Relaxed structures: In7N3As3Sb

In In7N3As3Sb, every In atom was replaced by Al or Ga. Each began in the structure of In7N3As3Sb, and the atoms and the lattice relaxed within its symmetry.

In7N3As3Sb (Imm2), relaxed in r2SCAN (VASP):
{"group": "Imm2", "cell": {"a": 4.024, "b": 4.05, "c": 39.412}, "sites": [["As", "2b", 0, 0.5, 0.1278], ["As", "2b", 0, 0.5, 0.293], ["As", "2b", 0, 0.5, 0.7104], ["In", "2a", 0, 0, 0.0358], ["In", "2a", 0, 0, 0.1688], ["In", "2a", 0, 0, 0.3341], ["In", "2a", 0, 0, 0.4851], ["In", "2a", 0, 0, 0.5864], ["In", "2a", 0, 0, 0.7516], ["In", "2a", 0, 0, 0.8875], ["N", "2b", 0, 0.5, 0.0118], ["N", "2b", 0, 0.5, 0.5596], ["N", "2b", 0, 0.5, 0.8614], ["Sb", "2b", 0, 0.5, 0.4369]]}

In7N3As3Sb (Imm2), relaxed in PBEsol (VASP):
{"group": "Imm2", "cell": {"a": 3.978, "b": 4.024, "c": 39.755}, "sites": [["As", "2a", 0, 0, 0.1282], ["As", "2a", 0, 0, 0.2927], ["As", "2a", 0, 0, 0.7104], ["In", "2b", 0, 0.5, 0.0362], ["In", "2b", 0, 0.5, 0.1689], ["In", "2b", 0, 0.5, 0.3336], ["In", "2b", 0, 0.5, 0.4856], ["In", "2b", 0, 0.5, 0.5868], ["In", "2b", 0, 0.5, 0.7514], ["In", "2b", 0, 0.5, 0.886], ["N", "2a", 0, 0, 0.0119], ["N", "2a", 0, 0, 0.5602], ["N", "2a", 0, 0, 0.8611], ["Sb", "2a", 0, 0, 0.4368]]}

Al7N3As3Sb (Imm2), relaxed in PBEsol (VASP):
{"group": "Imm2", "cell": {"a": 3.641, "b": 3.662, "c": 35.868}, "sites": [["Al", "2b", 0, 0.5, 0.0353], ["Al", "2b", 0, 0.5, 0.1667], ["Al", "2b", 0, 0.5, 0.3386], ["Al", "2b", 0, 0.5, 0.4907], ["Al", "2b", 0, 0.5, 0.581], ["Al", "2b", 0, 0.5, 0.7524], ["Al", "2b", 0, 0.5, 0.8844], ["As", "2a", 0, 0, 0.1239], ["As", "2a", 0, 0, 0.2952], ["As", "2a", 0, 0, 0.7095], ["N", "2a", 0, 0, 0.0144], ["N", "2a", 0, 0, 0.5559], ["N", "2a", 0, 0, 0.8633], ["Sb", "2a", 0, 0, 0.4386]]}

Ga7N3As3Sb (Imm2), relaxed in PBEsol (VASP):
{"group": "Imm2", "cell": {"a": 3.679, "b": 3.691, "c": 36.821}, "sites": [["As", "2b", 0, 0.5, 0.1283], ["As", "2b", 0, 0.5, 0.2923], ["As", "2b", 0, 0.5, 0.7102], ["Ga", "2a", 0, 0, 0.0367], ["Ga", "2a", 0, 0, 0.1691], ["Ga", "2a", 0, 0, 0.3337], ["Ga", "2a", 0, 0, 0.4868], ["Ga", "2a", 0, 0, 0.5871], ["Ga", "2a", 0, 0, 0.7514], ["Ga", "2a", 0, 0, 0.8848], ["N", "2b", 0, 0.5, 0.0124], ["N", "2b", 0, 0.5, 0.5604], ["N", "2b", 0, 0.5, 0.8606], ["Sb", "2b", 0, 0.5, 0.4363]]}
